Computed properties of NbSeTe (P-3m1)

This crystal was derived from WSeTe (P-3m1; itself made from WSe2 by substitution) by replacing W by Nb.

We optimised the atoms and lattice with plane-wave PBE+D3(BJ) in VASP, keeping the symmetry.

Computing times, on virtual CPUs of a shared server
Method | k-points | One run
PBE+D3(BJ) (VASP) | 14×14×3 | not given
r2SCAN (GPAW) | 14×14×3 | 2.2 min on 4 CPUs
One run is the wall time to compute the 6-atom cell from scratch, at fixed geometry with those k-points, plus any analysis of its bands, orbitals and charges, which differs between methods.

The density of states is a broadened average over interpolated bands, and can be 20% or more from the value at the Fermi level itself.

data_NbSeTe
_symmetry_space_group_name_H-M 'P-3m1'
_symmetry_Int_Tables_number 164
_cell_length_a 3.532
_cell_length_b 3.532
_cell_length_c 12.989
_cell_angle_alpha 90
_cell_angle_beta 90
_cell_angle_gamma 120
loop_
_atom_site_label
_atom_site_fract_x
_atom_site_fract_y
_atom_site_fract_z
Se1 0.6667 0.3333 0.3908
Te1 0.6667 0.3333 0.1207
Nb1 0.3333 0.6667 0.2685

Formation energy (eV/atom): PBE+D3(BJ) gives −0.628
Volume per atom (Å³): PBE+D3(BJ) gives 23.39
Density of states at E_F (states/eV per atom): PBE+D3(BJ) gives 0.99
Highest phonon at Γ (cm⁻¹): PBE+D3(BJ) gives 267

It has no band gap in PBE+D3(BJ), and the states at the Fermi level are mainly Nb d.

At 0 K, PBE+D3(BJ) finds almost no stiffness against one strain.